Crystal record: PbZrSe3 (R3m)

This crystal was derived from PbZrTe3 (R3m; itself made from Bi2Te3 by substitution) by replacing Te by Se.

How was it computed?
The geometry is from rev-vdW-DF2 (VASP, 450 eV cutoff) under symmetry constraints.

Computing times, on virtual CPUs of a shared server
Method | k-points | One run
rev-vdW-DF2 (VASP) | 11×11×11 | 2.7 min on 8 CPUs
One run is the wall time to compute the 5-atom cell from scratch, at fixed geometry with those k-points, plus any analysis of its bands, orbitals and charges, which differs between methods.

The density of states is a broadened average over interpolated bands, and can be 20% or more from the value at the Fermi level itself.

Where are the atoms?
data_PbZrSe3
_symmetry_space_group_name_H-M 'R3m'
_symmetry_Int_Tables_number 160
_cell_length_a 3.866
_cell_length_b 3.866
_cell_length_c 31.537
_cell_angle_alpha 90
_cell_angle_beta 90
_cell_angle_gamma 120
loop_
_atom_site_label
_atom_site_fract_x
_atom_site_fract_y
_atom_site_fract_z
Zr1 0 0 0.4008
Se1 0 0 0.7826
Se2 0 0 0.017
Se3 0 0 0.2068
Pb1 0 0 0.5928

What does the calculation predict?
Property | rev-vdW-DF2
Formation energy (eV/atom) | −0.949
Volume per atom (Å³) | 27.21
Density of states at E_F (states/eV per atom) | 0.20

It has no band gap in rev-vdW-DF2, and the states at the Fermi level are mainly Zr d and Se p. Local-orbital LDA in the program CP2K disagrees on the volume per atom, giving 25.29 Å³.